Relaxed structures: BAsO4

Films of BAsO4 with (100) faces were cut to different thicknesses. Each has the bulk's composition, and bare surfaces. The in-plane lattice was held at the bulk's, and all atoms relaxed.

The (100) surface of BAsO4 (I-4), 4.5 Å film, relaxed in PBEsol (VASP):
12
Lattice="4.5231 0 0 0 6.8134 0 0 0 17.2601" pbc="T T F"
As 2.492 3.801 7.104
O 2.588 2.09 7.54
O 4.081 4.365 7.551
O 1.14 6.157 7.923
O 0.709 0.659 8.4
B 0.319 5.07 8.537
B 1.943 1.663 8.723
O 1.552 4.066 8.86
O 1.121 2.751 9.338
O 2.704 0.959 9.709
O 4.197 5.497 9.72
As 4.293 0.395 10.156

The (100) surface of BAsO4 (I-4), 9.0 Å film, relaxed in PBEsol (VASP):
24
Lattice="4.5231 0 0 0 6.8134 0 0 0 21.7826" pbc="T T F"
O 1.446 5.055 6.788
O 3.87 4.162 6.998
B 0.297 4.953 7.729
As 2.388 4.009 7.861
O 3.998 6.055 8.333
O 2.948 2.56 8.649
O 1.006 4.301 8.894
O 1.345 0.934 9.03
As 0.062 0.075 9.736
B 2.3 1.798 9.72
O 3.347 1.024 10.431
O 1.583 2.548 10.76
O 0.678 5.954 11.023
O 3.437 4.43 11.352
As 2.2 3.481 12.047
B 4.485 5.205 12.063
O 0.917 4.341 12.752
O 1.256 0.894 12.889
O 3.836 5.967 13.133
O 2.787 2.648 13.45
As 4.396 0.602 13.922
B 1.965 1.546 14.053
O 2.915 0.755 14.785
O 0.816 1.648 14.995
